Relaxed structures: PtHg

The outermost plane of Hg on both faces of a (110) film of PtHg was replaced by Mn, Ag or Cd. The film has 8 atoms in its cell. They relaxed, at the in-plane lattice that an earlier step gave it.

A (110) film of PtHg, about 8 Å thick, relaxed in PBEsol:
8
Lattice="3.8804 0 0 0 4.2048 0 0 0 19.307" pbc="T T F"
Hg 1.94 0 6.269
Pt 0 2.102 6.713
Pt 0 0 8.588
Hg 1.94 2.102 8.628
Hg 1.94 0 10.679
Pt 0 2.102 10.719
Pt 0 0 12.594
Hg 1.94 2.102 13.038

A (110) film of PtHg, about 8 Å thick, relaxed in r2SCAN:
8
Lattice="3.8804 0 0 0 4.2048 0 0 0 19.307" pbc="T T F"
Hg 1.94 0 6.151
Pt 0 2.102 6.665
Pt 0 0 8.58
Hg 1.94 2.102 8.598
Hg 1.94 0 10.709
Pt 0 2.102 10.727
Pt 0 0 12.642
Hg 1.94 2.102 13.156

A (110) film of PtHg, about 8 Å thick, with Mn for the outermost Hg, spin-polarized, relaxed in PBEsol:
8
Lattice="3.8804 0 0 0 4.2048 0 0 0 19.7465" pbc="T T F"
Mn 1.94 0 6.837
Pt 0 2.102 6.907
Pt 0 0 8.71
Hg 1.94 2.102 8.861
Hg 1.94 0 10.886
Pt 0 2.102 11.037
Pt 0 0 12.839
Mn 1.94 2.102 12.91

A (110) film of PtHg, about 8 Å thick, with Mn for the outermost Hg, spin-polarized, relaxed in r2SCAN:
8
Lattice="3.8804 0 0 0 4.2048 0 0 0 19.7465" pbc="T T F"
Mn 1.94 0 6.704
Pt 0 2.102 6.85
Pt 0 0 8.655
Hg 1.94 2.102 8.85
Hg 1.94 0 10.896
Pt 0 2.102 11.092
Pt 0 0 12.896
Mn 1.94 2.102 13.043

A (110) film of PtHg, about 8 Å thick, with Ag for the outermost Hg, relaxed in PBEsol:
8
Lattice="3.8804 0 0 0 4.2048 0 0 0 19.7465" pbc="T T F"
Ag 1.94 0 6.707
Pt 0 2.102 6.973
Pt 0 0 8.815
Hg 1.94 2.102 8.839
Hg 1.94 0 10.908
Pt 0 2.102 10.932
Pt 0 0 12.774
Ag 1.94 2.102 13.04

A (110) film of PtHg, about 8 Å thick, with Ag for the outermost Hg, relaxed in r2SCAN:
8
Lattice="3.8804 0 0 0 4.2048 0 0 0 19.7465" pbc="T T F"
Ag 1.94 0 6.616
Pt 0 2.102 6.922
Pt 0 0 8.797
Hg 1.94 2.102 8.812
Hg 1.94 0 10.935
Pt 0 2.102 10.95
Pt 0 0 12.825
Ag 1.94 2.102 13.13

A (110) film of PtHg, about 8 Å thick, with Cd for the outermost Hg, relaxed in PBEsol:
8
Lattice="3.8804 0 0 0 4.2048 0 0 0 19.7465" pbc="T T F"
Cd 1.94 0 6.551
Pt 0 2.102 6.933
Pt 0 0 8.769
Hg 1.94 2.102 8.859
Hg 1.94 0 10.887
Pt 0 2.102 10.978
Pt 0 0 12.814
Cd 1.94 2.102 13.195

A (110) film of PtHg, about 8 Å thick, with Cd for the outermost Hg, relaxed in r2SCAN:
8
Lattice="3.8804 0 0 0 4.2048 0 0 0 19.7465" pbc="T T F"
Cd 1.94 0 6.47
Pt 0 2.102 6.877
Pt 0 0 8.738
Hg 1.94 2.102 8.839
Hg 1.94 0 10.908
Pt 0 2.102 11.008
Pt 0 0 12.869
Cd 1.94 2.102 13.276
